Relaxed structures: Mg2HgZn3S6

In Mg2HgZn3S6, every Mg atom was replaced by Be or Cd. Each began in the structure of Mg2HgZn3S6, and the atoms and the lattice relaxed within its symmetry.

Be2HgZn3S6 (P3m1), relaxed in PBEsol (GPAW):
{"group": "P3m1", "cell": {"a": 3.706, "c": 18.635}, "sites": [["Be", "1b", "1/3", "2/3", 0.8415], ["Be", "1c", "2/3", "1/3", 0.9877], ["Hg", "1a", 0, 0, 0.3376], ["S", "1a", 0, 0, 0.4701], ["S", "1a", 0, 0, 0.8081], ["S", "1b", "1/3", "2/3", 0.2678], ["S", "1b", "1/3", "2/3", 0.9536], ["S", "1c", "2/3", "1/3", 0.0999], ["S", "1c", "2/3", "1/3", 0.6388], ["Zn", "1a", 0, 0, 0.6843], ["Zn", "1b", "1/3", "2/3", 0.1453], ["Zn", "1c", "2/3", "1/3", 0.5152]]}

Cd2HgZn3S6 (P3m1), relaxed in PBE (CP2K):
{"group": "P3m1", "cell": {"a": 4.026, "c": 19.974}, "sites": [["Cd", "1b", "1/3", "2/3", 0.8264], ["Cd", "1c", "2/3", "1/3", 0.0057], ["Hg", "1a", 0, 0, 0.3405], ["S", "1a", 0, 0, 0.4692], ["S", "1a", 0, 0, 0.776], ["S", "1b", "1/3", "2/3", 0.2872], ["S", "1b", "1/3", "2/3", 0.9546], ["S", "1c", "2/3", "1/3", 0.1345], ["S", "1c", "2/3", "1/3", 0.6231], ["Zn", "1a", 0, 0, 0.6584], ["Zn", "1b", "1/3", "2/3", 0.1697], ["Zn", "1c", "2/3", "1/3", 0.5048]]}

Cd2HgZn3S6 (P3m1), held on the lattice of Mg2HgZn3S6, relaxed in r2SCAN (VASP):
{"group": "P3m1", "cell": {"a": 3.923, "c": 19.425}, "sites": [["Cd", "1b", "1/3", "2/3", 0.8267], ["Cd", "1c", "2/3", "1/3", 0.0063], ["Hg", "1a", 0, 0, 0.3413], ["S", "1a", 0, 0, 0.4696], ["S", "1a", 0, 0, 0.7756], ["S", "1b", "1/3", "2/3", 0.2866], ["S", "1b", "1/3", "2/3", 0.9544], ["S", "1c", "2/3", "1/3", 0.1347], ["S", "1c", "2/3", "1/3", 0.6233], ["Zn", "1a", 0, 0, 0.6579], ["Zn", "1b", "1/3", "2/3", 0.169], ["Zn", "1c", "2/3", "1/3", 0.5046]]}

Cd2HgZn3S6 (P3m1), held on the lattice of Mg2HgZn3S6, relaxed in PBEsol (GPAW):
{"group": "P3m1", "cell": {"a": 3.906, "c": 19.349}, "sites": [["Cd", "1b", "1/3", "2/3", 0.8271], ["Cd", "1c", "2/3", "1/3", 0.0057], ["Hg", "1a", 0, 0, 0.341], ["S", "1a", 0, 0, 0.4696], ["S", "1a", 0, 0, 0.7767], ["S", "1b", "1/3", "2/3", 0.2862], ["S", "1b", "1/3", "2/3", 0.9545], ["S", "1c", "2/3", "1/3", 0.1338], ["S", "1c", "2/3", "1/3", 0.6238], ["Zn", "1a", 0, 0, 0.6585], ["Zn", "1b", "1/3", "2/3", 0.1682], ["Zn", "1c", "2/3", "1/3", 0.5047]]}
